Relaxed structures: TaNbCN

Films of TaNbCN with (11-20) faces were cut to different thicknesses. Each has the bulk's composition, and bare surfaces. The in-plane lattice was held at the bulk's, and all atoms relaxed.

The (11-20) surface of TaNbCN (P3m1), 4.5 Å film, relaxed in PBE (Quantum ESPRESSO):
12
Lattice="5.7478 0 0 0 5.2053 0 0 0 16.0059" pbc="T T F"
C 2.869 0.774 6.65
Nb 1.451 4.453 6.594
Ta 4.309 4.491 6.622
N 5.742 0.725 6.686
Nb 1.443 1.715 8.003
Ta 4.302 1.711 8.003
N 5.743 3.438 8.003
C 2.876 3.482 8.003
N 5.742 0.725 9.32
C 2.869 0.774 9.356
Nb 1.451 4.453 9.412
Ta 4.309 4.491 9.383

The (11-20) surface of TaNbCN (P3m1), 6.0 Å film, relaxed in PBE (Quantum ESPRESSO):
16
Lattice="5.7478 0 0 0 5.2053 0 0 0 17.5089" pbc="T T F"
Nb 1.454 4.48 6.605
Ta 4.316 4.497 6.638
N 5.743 0.713 6.746
C 2.87 0.756 6.677
N 5.735 3.444 7.944
Nb 1.446 1.727 8.009
Ta 4.296 1.728 8.001
C 2.879 3.477 7.961
C 2.879 0.874 9.547
Nb 1.446 4.329 9.5
Ta 4.296 4.33 9.508
N 5.735 0.842 9.565
N 5.743 3.315 10.763
C 2.87 3.359 10.832
Nb 1.454 1.877 10.904
Ta 4.316 1.894 10.871

The (11-20) surface of TaNbCN (P3m1), 7.5 Å film, relaxed in PBE (Quantum ESPRESSO):
20
Lattice="5.7478 0 0 0 5.2053 0 0 0 19.0118" pbc="T T F"
Nb 1.456 4.47 6.601
Ta 4.32 4.503 6.636
N 0 0.712 6.749
C 2.866 0.748 6.679
C 2.882 3.467 7.947
Nb 1.443 1.731 8.016
Ta 4.301 1.723 8.014
N 5.731 3.453 7.977
C 2.877 0.892 9.506
N 5.735 0.886 9.506
Nb 1.444 4.326 9.506
Ta 4.299 4.337 9.506
Nb 1.443 1.731 10.996
Ta 4.301 1.723 10.998
N 5.731 3.453 11.035
C 2.882 3.467 11.064
N 0 0.712 12.263
C 2.866 0.748 12.333
Nb 1.456 4.47 12.411
Ta 4.32 4.503 12.376

The (11-20) surface of TaNbCN (P3m1), 9.0 Å film, relaxed in PBE (Quantum ESPRESSO):
24
Lattice="5.7478 0 0 0 5.2053 0 0 0 20.5148" pbc="T T F"
Nb 1.454 4.485 6.593
Ta 4.32 4.5 6.637
C 2.873 0.754 6.677
N 5.746 0.716 6.755
C 2.879 3.465 7.919
Nb 1.445 1.725 8.001
Ta 4.299 1.727 8.011
N 5.734 3.45 7.952
C 2.875 0.88 9.499
N 5.738 0.877 9.525
Nb 1.447 4.326 9.512
Ta 4.298 4.327 9.526
Nb 1.447 1.724 11.003
Ta 4.298 1.725 10.989
C 2.875 3.482 11.016
N 5.738 3.48 10.99
Nb 1.445 4.328 12.514
Ta 4.299 4.329 12.504
N 5.734 0.847 12.563
C 2.879 0.862 12.596
N 5.746 3.318 13.76
C 2.873 3.357 13.837
Nb 1.454 1.883 13.922
Ta 4.32 1.897 13.878
